Relaxed structures: Ge2Si3C5

In Ge2Si3C5, one Ge atom in 8 (next to 1 C) was replaced by Ga, In or Bi. All runs used one cell of 40 atoms, in which the atoms and the lattice relaxed.

Ge2Si3C5 (P1), relaxed in r2SCAN:
40
Lattice="-1.2602 -6.1315 4.3111 1.2629 -6.1387 -4.3202 7.2163 1.5354 4.3076" pbc="T T T"
Si 2.647 -4.604 -1.989
C 5.428 -4.607 -0.828
Ge 1.65 -9.204 -0.531
Ge 1.649 -6.137 -0.529
Ge 1.648 -3.069 -0.527
C 5.088 -6.132 0.081
C 5.088 -3.065 0.083
Si 3.431 -9.201 1.048
Si 3.43 -6.134 1.051
Si 3.429 -3.066 1.053
Si 5.965 -6.134 1.828
Si 5.964 -3.067 1.83
C 3.286 -10.736 2.18
C 3.285 -7.668 2.182
C 3.285 -4.601 2.185
C 3.284 -1.533 2.187
Si 1.386 -7.668 2.324
Si 1.385 -4.6 2.327
Si 1.385 -1.533 2.329
C 5.676 -7.668 2.934
C 5.675 -4.601 2.937
C 5.674 -1.533 2.939
C 4.167 -7.671 3.485
C 4.167 -4.603 3.488
C 4.166 -1.536 3.49
Ge 0.387 -6.133 3.787
C 6.828 -10.735 3.998
C 6.827 -7.667 4.001
C 6.827 -4.6 4.003
C 6.826 -1.532 4.005
C 3.827 -6.129 4.397
C 3.826 -3.061 4.399
Ge 6.788 -9.202 5.191
Ge 6.787 -6.134 5.193
Ge 6.786 -3.067 5.195
Ge 6.786 0.001 5.197
Si 2.169 -6.13 5.366
Si 4.703 -6.13 6.144
Si 4.703 -3.063 6.146
C 4.413 -4.597 7.252

Ge2Si3C5 (P1), relaxed in PBEsol:
40
Lattice="-1.2752 -6.0178 4.2952 1.2769 -6.021 -4.2992 7.2818 1.5052 4.2834" pbc="T T T"
Si 2.71 -4.517 -2.017
C 5.484 -4.516 -0.817
Ge 1.634 -9.031 -0.499
Ge 1.633 -6.021 -0.498
Ge 1.633 -3.011 -0.497
C 5.157 -6.019 0.057
C 5.156 -3.01 0.058
Si 3.492 -9.029 1.019
Si 3.491 -6.019 1.02
Si 3.491 -3.009 1.021
Si 6.001 -6.019 1.819
Si 6.001 -3.009 1.82
C 3.344 -10.534 2.175
C 3.343 -7.524 2.176
C 3.343 -4.514 2.177
C 3.342 -1.505 2.178
Si 1.434 -7.525 2.279
Si 1.434 -4.515 2.28
Si 1.433 -1.506 2.281
C 5.708 -7.524 2.939
C 5.707 -4.514 2.94
C 5.707 -1.505 2.941
C 4.209 -7.524 3.479
C 4.208 -4.515 3.48
C 4.208 -1.505 3.481
Ge 0.357 -6.019 3.799
C 6.857 -10.533 3.98
C 6.857 -7.523 3.981
C 6.856 -4.514 3.982
C 6.856 -1.504 3.983
C 3.881 -6.018 4.354
C 3.88 -3.008 4.355
Ge 6.827 -9.029 5.199
Ge 6.827 -6.019 5.2
Ge 6.826 -3.009 5.201
Ge 6.826 0.001 5.202
Si 2.215 -6.017 5.317
Si 4.725 -6.017 6.116
Si 4.725 -3.007 6.117
C 4.431 -4.513 7.238

Ge2Si3C5 (P1), relaxed in HSE06:
40
Lattice="-1.2608 -6.0761 4.2972 1.2639 -6.0805 -4.3023 7.2165 1.5195 4.29" pbc="T T T"
Si 2.663 -4.562 -1.99
C 5.429 -4.562 -0.815
Ge 1.636 -9.118 -0.521
Ge 1.635 -6.078 -0.52
Ge 1.634 -3.039 -0.519
C 5.096 -6.078 0.071
C 5.095 -3.039 0.073
Si 3.439 -9.118 1.038
Si 3.438 -6.078 1.039
Si 3.437 -3.039 1.041
Si 5.96 -6.078 1.826
Si 5.959 -3.039 1.827
C 3.298 -10.638 2.179
C 3.297 -7.599 2.18
C 3.297 -4.559 2.181
C 3.296 -1.52 2.183
Si 1.401 -7.599 2.308
Si 1.4 -4.56 2.309
Si 1.399 -1.521 2.311
C 5.665 -7.598 2.933
C 5.664 -4.559 2.934
C 5.664 -1.52 2.935
C 4.168 -7.599 3.484
C 4.167 -4.56 3.485
C 4.166 -1.521 3.486
Ge 0.373 -6.076 3.78
C 6.822 -10.636 3.981
C 6.821 -7.597 3.982
C 6.821 -4.558 3.984
C 6.82 -1.519 3.985
C 3.834 -6.076 4.371
C 3.833 -3.037 4.372
Ge 6.785 -9.117 5.178
Ge 6.784 -6.078 5.18
Ge 6.783 -3.039 5.181
Ge 6.782 0 5.182
Si 2.176 -6.076 5.339
Si 4.698 -6.076 6.126
Si 4.697 -3.037 6.127
C 4.402 -4.557 7.234

Ga substituting for Ge (next to 1 C) in Ge2Si3C5 (P1), 1 in 8, relaxed in r2SCAN:
40
Lattice="-1.2633 -6.1019 4.3302 1.2622 -6.1008 -4.3291 7.2189 1.5255 4.3184" pbc="T T T"
Si 2.682 -7.324 -2.052
Si 2.681 -4.878 -2.048
C 5.428 -4.57 -0.828
Ge 1.671 -8.944 -0.584
Ge 1.675 -3.255 -0.582
Ga 1.525 -6.103 -0.299
C 5.083 -6.098 0.101
C 5.093 -3.056 0.092
Si 3.419 -9.141 1.059
Si 3.412 -6.1 1.091
Si 3.426 -3.061 1.056
Si 5.988 -6.094 1.833
Si 5.99 -3.057 1.832
C 3.291 -10.678 2.179
C 3.282 -7.633 2.224
C 3.268 -4.564 2.218
C 3.295 -1.528 2.179
Si 1.37 -7.716 2.375
Si 1.363 -4.487 2.374
C 5.678 -7.618 2.952
C 5.657 -4.572 2.962
C 5.677 -1.537 2.952
C 4.174 -7.62 3.518
C 4.16 -4.562 3.501
C 4.166 -1.547 3.503
Ge 0.413 -6.103 3.739
C 6.855 -7.607 4.005
C 6.853 -1.545 4.007
C 6.76 -4.576 4.054
C 3.843 -6.111 4.41
C 3.818 -3.043 4.409
Ge 6.822 -9.154 5.175
Ge 6.76 -6.114 5.236
Ge 6.757 -3.039 5.236
Ge 6.819 0.002 5.176
Si 2.194 -6.104 5.349
Si 4.692 -6.115 6.179
Si 4.681 -3.038 6.17
C 4.408 -4.577 7.265
C 5.579 -4.576 8.309

Ga substituting for Ge (next to 1 C) in Ge2Si3C5 (P1), 1 in 8, relaxed in PBEsol:
40
Lattice="-1.2665 -6.0483 4.3129 1.2653 -6.0459 -4.3099 7.2342 1.5113 4.2992" pbc="T T T"
Si 2.707 -7.276 -2.044
Si 2.706 -4.815 -2.042
C 5.444 -4.532 -0.817
Ge 1.651 -8.876 -0.569
Ge 1.654 -3.214 -0.565
Ga 1.515 -6.047 -0.303
C 5.106 -6.045 0.078
C 5.114 -3.031 0.072
Si 3.436 -9.064 1.042
Si 3.445 -3.031 1.038
Si 3.431 -6.046 1.066
Si 5.987 -6.04 1.824
Si 5.989 -3.03 1.825
C 3.319 -10.584 2.179
C 3.31 -7.564 2.217
C 3.296 -4.527 2.211
C 3.322 -1.513 2.177
Si 1.398 -7.648 2.348
Si 1.39 -4.448 2.345
C 5.679 -7.55 2.953
C 5.659 -4.532 2.96
C 5.676 -1.523 2.954
C 4.188 -7.55 3.505
C 4.173 -4.525 3.492
C 4.178 -1.529 3.495
Ge 0.393 -6.049 3.736
C 6.849 -7.541 3.984
C 6.761 -4.536 4.031
C 6.847 -1.53 3.985
C 3.864 -6.054 4.37
C 3.835 -3.02 4.371
Ge 6.83 -9.07 5.173
Ge 6.767 -6.058 5.23
Ge 6.762 -3.014 5.23
Ge 6.828 0 5.174
Si 2.215 -6.05 5.314
Si 4.675 -3.014 6.144
Si 4.687 -6.061 6.153
C 4.407 -4.537 7.251
C 5.574 -4.537 8.274

Ga substituting for Ge (next to 1 C) in Ge2Si3C5 (P1), 1 in 8, relaxed in HSE06:
40
Lattice="-1.2645 -6.0615 4.3187 1.2621 -6.0558 -4.3115 7.2129 1.5135 4.3004" pbc="T T T"
Si 2.693 -7.277 -2.046
Si 2.692 -4.835 -2.043
C 5.425 -4.54 -0.817
Ge 1.655 -8.883 -0.576
Ge 1.658 -3.229 -0.572
Ga 1.513 -6.057 -0.297
C 5.087 -6.061 0.089
C 5.094 -3.037 0.081
Si 3.429 -3.038 1.047
Si 3.419 -9.08 1.053
Si 3.415 -6.059 1.082
Si 5.978 -6.052 1.831
Si 5.979 -3.036 1.83
C 3.298 -10.606 2.18
C 3.289 -7.582 2.222
C 3.275 -4.533 2.214
C 3.302 -1.516 2.175
Si 1.381 -7.667 2.366
Si 1.373 -4.456 2.361
C 5.663 -7.565 2.949
C 5.662 -1.526 2.947
C 5.641 -4.54 2.956
C 4.171 -7.568 3.514
C 4.154 -4.529 3.498
C 4.161 -1.528 3.499
Ge 0.399 -6.062 3.731
C 6.842 -7.555 3.987
C 6.745 -4.545 4.036
C 6.84 -1.535 3.986
C 3.845 -6.071 4.387
C 3.817 -3.029 4.385
Ge 6.813 -9.088 5.163
Ge 6.752 -6.072 5.221
Ge 6.746 -3.018 5.22
Ge 6.811 0.001 5.159
Si 2.2 -6.065 5.323
Si 4.684 -6.075 6.163
Si 4.67 -3.021 6.152
C 4.395 -4.548 7.248
C 5.569 -4.547 8.278

In substituting for Ge (next to 1 C) in Ge2Si3C5 (P1), 1 in 8, relaxed in r2SCAN:
40
Lattice="-1.2748 -6.1011 4.3312 1.2849 -6.1024 -4.3299 7.3091 1.5187 4.3181" pbc="T T T"
Si 2.73 -4.598 -2.062
C 5.527 -4.568 -0.812
In 1.632 -6.245 -0.574
Ge 1.715 -3.06 -0.597
Ge 1.596 -9.132 -0.341
C 5.191 -6.109 0.106
C 5.194 -3.079 0.083
Si 3.529 -3.075 1.007
Si 3.527 -9.138 1.082
Si 3.515 -6.114 1.088
Si 6.073 -6.096 1.844
Si 6.033 -3.079 1.857
C 3.377 -10.673 2.195
C 3.336 -7.628 2.235
C 3.337 -4.584 2.195
Si 1.442 -4.332 2.243
Si 1.476 -1.886 2.219
C 3.357 -1.55 2.172
Si 1.402 -7.536 2.338
C 5.737 -1.54 2.941
C 5.736 -7.619 2.972
C 5.684 -4.587 2.972
C 4.227 -7.63 3.521
C 4.197 -4.588 3.495
C 4.228 -1.542 3.508
Ge 0.412 -5.934 3.759
C 6.788 -4.592 4.046
C 6.92 -1.532 3.981
C 6.845 -7.629 4.07
C 3.865 -6.114 4.421
C 3.882 -3.025 4.421
Ge 6.85 -9.169 5.243
Ge 6.85 -3.042 5.192
Ge 6.905 -0.014 5.187
Ge 6.804 -6.093 5.259
Si 2.203 -6.106 5.391
Si 4.73 -6.111 6.182
Si 4.774 -3.034 6.182
C 4.484 -4.575 7.287
C 5.668 -4.564 8.343

In substituting for Ge (next to 1 C) in Ge2Si3C5 (P1), 1 in 8, relaxed in PBEsol:
40
Lattice="-1.2842 -6.0299 4.3097 1.2928 -6.0301 -4.3074 7.3423 1.5014 4.2912" pbc="T T T"
Si 2.773 -4.487 -2.082
C 5.559 -4.518 -0.807
In 1.62 -6.133 -0.579
Ge 1.69 -3.002 -0.553
Ge 1.581 -9.062 -0.34
C 5.227 -6.04 0.078
C 5.233 -3.037 0.058
Si 3.563 -9.035 1.043
Si 3.568 -3.036 0.988
Si 3.547 -6.041 1.056
Si 6.084 -6.026 1.832
Si 6.043 -3.041 1.846
C 3.414 -10.547 2.186
C 3.37 -7.543 2.216
C 3.377 -4.53 2.184
Si 1.477 -4.312 2.214
Si 1.503 -1.842 2.214
C 3.393 -1.529 2.168
Si 1.439 -7.463 2.291
C 5.751 -1.519 2.942
C 5.74 -7.531 2.965
C 5.7 -4.535 2.967
C 4.245 -7.544 3.503
C 4.221 -4.533 3.486
C 4.253 -1.519 3.493
Ge 0.383 -5.885 3.757
C 6.958 -10.545 3.99
C 6.846 -7.541 4.038
C 6.808 -4.535 4.018
C 6.925 -1.512 3.962
C 3.892 -6.038 4.376
C 3.919 -2.999 4.374
Ge 6.861 -9.06 5.235
Ge 6.828 -6.026 5.244
Ge 6.87 -3.007 5.193
Ge 6.924 -0.013 5.189
Si 2.223 -6.037 5.347
Si 4.737 -6.038 6.145
Si 4.776 -3.002 6.149
C 4.488 -4.524 7.264

In substituting for Ge (next to 1 C) in Ge2Si3C5 (P1), 1 in 8, relaxed in HSE06:
40
Lattice="-1.2759 -6.0592 4.3198 1.2865 -6.0583 -4.3154 7.2955 1.5067 4.2985" pbc="T T T"
Si 2.74 -4.569 -2.057
C 5.521 -4.54 -0.807
In 1.617 -6.19 -0.568
Ge 1.701 -3.032 -0.592
Ge 1.582 -9.075 -0.345
C 5.19 -6.068 0.09
C 5.193 -3.052 0.069
Si 3.532 -3.054 0.995
Si 3.522 -9.076 1.07
Si 3.516 -6.072 1.075
Si 6.058 -6.054 1.84
Si 6.02 -3.057 1.852
C 3.38 -10.599 2.191
C 3.338 -7.576 2.228
C 3.342 -4.553 2.189
Si 1.454 -4.305 2.222
Si 1.483 -1.868 2.216
C 3.36 -1.539 2.169
Si 1.411 -7.481 2.328
C 5.72 -1.529 2.936
C 5.715 -7.567 2.965
C 5.664 -4.556 2.965
C 4.218 -7.579 3.517
C 4.186 -4.552 3.493
C 4.22 -1.529 3.501
Ge 0.395 -5.889 3.748
C 6.829 -7.578 4.048
C 6.769 -4.561 4.028
C 6.907 -1.521 3.96
C 3.859 -6.074 4.396
C 3.877 -3.014 4.393
Ge 6.836 -9.105 5.228
Ge 6.791 -6.053 5.241
Ge 6.833 -3.02 5.176
Ge 6.892 -0.014 5.17
Si 2.199 -6.067 5.367
Si 4.716 -6.07 6.164
Si 4.756 -3.017 6.164
C 4.464 -4.546 7.269
C 5.649 -4.534 8.309

Bi substituting for Ge (next to 1 C) in Ge2Si3C5 (P1), 1 in 8, relaxed in r2SCAN:
40
Lattice="-1.3204 -6.069 4.3088 1.3195 -6.0761 -4.319 7.4299 1.5223 4.2706" pbc="T T T"
C 5.642 -4.543 -0.833
Bi 1.726 -6.082 -0.696
Ge 1.633 -9.131 -0.398
Ge 1.623 -3.012 -0.39
C 5.297 -6.044 0.067
C 5.326 -3.057 0.058
Si 3.64 -9.082 0.985
Si 3.651 -3.059 0.971
Si 3.663 -6.06 1.074
Si 6.151 -6.055 1.831
Si 6.152 -3.05 1.829
C 3.443 -10.599 2.145
Si 1.544 -10.175 2.143
Si 1.521 -1.972 2.106
C 3.403 -1.547 2.136
Si 1.468 -7.731 2.248
C 3.423 -7.576 2.156
C 3.405 -4.551 2.154
Si 1.456 -4.411 2.237
C 5.803 -7.577 2.927
C 5.783 -1.526 2.914
C 5.769 -4.553 2.961
C 4.276 -1.554 3.448
C 4.286 -7.583 3.465
C 4.253 -4.544 3.47
Ge 0.419 -6.077 3.715
C 6.916 -7.586 4.005
C 6.878 -1.517 4
C 6.805 -4.556 4.086
C 3.903 -6.059 4.386
C 3.965 -3.017 4.356
Ge 6.965 -9.106 5.195
Ge 6.898 -6.098 5.236
Ge 6.896 -3.006 5.223
Ge 6.943 -0.001 5.186
Si 2.206 -6.066 5.344
Si 4.789 -6.075 6.127
Si 4.809 -3.019 6.141
C 4.537 -4.549 7.241
C 5.749 -4.547 8.296

Bi substituting for Ge (next to 1 C) in Ge2Si3C5 (P1), 1 in 8, relaxed in PBEsol:
40
Lattice="-1.3367 -6.0047 4.2925 1.336 -6.0076 -4.2967 7.4579 1.5034 4.231" pbc="T T T"
C 5.686 -4.495 -0.842
Bi 1.699 -6.01 -0.672
Ge 1.6 -9.052 -0.407
Ge 1.582 -2.967 -0.408
C 5.349 -5.994 0.031
C 5.364 -3.019 0.025
Si 3.667 -8.985 0.949
Si 3.676 -3.025 0.93
Si 3.707 -5.998 1.029
Si 6.171 -5.991 1.816
Si 6.159 -3.019 1.811
C 3.487 -10.485 2.13
Si 1.584 -10.071 2.126
C 3.464 -7.494 2.135
C 3.45 -4.504 2.126
Si 1.554 -1.953 2.093
C 3.436 -1.528 2.12
Si 1.513 -7.619 2.222
Si 1.504 -4.401 2.193
C 5.811 -7.495 2.923
C 5.791 -1.508 2.903
C 5.774 -4.506 2.955
C 4.305 -7.5 3.444
C 4.27 -4.496 3.444
C 4.295 -1.524 3.429
Ge 0.377 -6.003 3.724
C 7.067 -10.506 3.949
C 6.917 -7.506 3.98
C 6.882 -1.499 3.97
C 6.796 -4.507 4.069
C 3.925 -5.999 4.33
C 3.986 -2.989 4.305
Ge 6.978 -9.009 5.192
Ge 6.92 -6.035 5.23
Ge 6.912 -2.969 5.217
Ge 6.965 0.001 5.176
Si 2.224 -6.003 5.295
Si 4.787 -6.012 6.085
Si 4.801 -2.987 6.1
C 4.535 -4.502 7.212

Bi substituting for Ge (next to 1 C) in Ge2Si3C5 (P1), 1 in 8, relaxed in HSE06:
40
Lattice="-1.3256 -6.0283 4.3013 1.3187 -6.0255 -4.2994 7.4104 1.5103 4.2457" pbc="T T T"
C 5.631 -4.505 -0.829
Bi 1.699 -6.022 -0.683
Ge 1.612 -9.066 -0.408
Ge 1.581 -2.976 -0.395
C 5.321 -3.029 0.046
C 5.284 -6.01 0.051
Si 3.627 -9.015 0.974
Si 3.64 -3.035 0.952
Si 3.653 -6.015 1.062
Si 6.129 -6.011 1.828
Si 6.132 -3.024 1.822
C 3.435 -10.522 2.148
Si 1.547 -10.085 2.149
C 3.408 -4.515 2.148
Si 1.52 -1.955 2.097
C 3.395 -1.533 2.132
Si 1.483 -7.668 2.238
C 3.427 -7.517 2.151
Si 1.464 -4.404 2.228
C 5.78 -7.52 2.924
C 5.753 -1.513 2.907
C 5.748 -4.519 2.952
C 4.258 -1.531 3.444
C 4.274 -7.523 3.464
C 4.243 -4.507 3.466
Ge 0.392 -6.053 3.72
C 6.903 -7.53 3.985
C 6.85 -1.506 3.982
C 6.798 -4.523 4.064
C 3.953 -3.003 4.331
C 3.894 -6.022 4.359
Ge 6.946 -9.036 5.184
Ge 6.881 -6.056 5.224
Ge 6.873 -2.982 5.211
Ge 6.917 0.002 5.168
Si 2.196 -6.027 5.323
Si 4.766 -6.035 6.109
Si 4.784 -3.002 6.122
C 4.507 -4.52 7.223
C 5.72 -4.518 8.261
